Crystal record: Li2TaOsSe6 (R3)

This crystal was modelled from Li2TaOsO6 (R3; itself made from LiOsO3 by substitution) by replacing O by Se.

Method
VASP relaxed the cell in PBEsol, with PBE PAW potentials (Li_sv, Se, Ta_pv, Os), a 520 eV cutoff, Gaussian smearing of 0.1 eV. A copy was also relaxed with the machine-learned potential MACE-MPA-0.

Computing times, on virtual CPUs of a shared server
Method | k-points | One run
PBEsol (VASP) | 6×6×6 | 5 min on 1 CPU
MACE-MPA-0 | n/a | under 1 s on 1 CPU
One run is the wall time to compute the 10-atom cell from scratch, at fixed geometry with those k-points, plus any analysis of its bands, orbitals and charges, which differs between methods.

The density of states is a broadened average over interpolated bands, and can be 20% or more from the value at the Fermi level itself.

Structure
The crystal is trigonal, R3 (No. 146, hexagonal axes), with a = 6.453 Å, c = 16.383 Å. Its sites are Li 3a (0, 0, 0.3103), 3a (0, 0, 0.8099); Se 9b (0.0120, 0.6542, 0.2429), 9b (0.0109, 0.3365, 0.0768); Ta 3a (0, 0, 0.9889); Os 3a (0, 0, 0.4875).

Properties
Method | Formation energy (eV/atom) | Volume per atom (Å³) | Density of states at E_F (states/eV per atom)
PBEsol | −0.492 | 19.69 | 0.72
MACE-MPA-0 | −0.458 | 20.62 | n/a

It has no band gap in PBEsol, and the states at the Fermi level are mainly Se p and Os d.

Stability
At 0 K, MACE-MPA-0 finds a vibration that is very soft or unstable.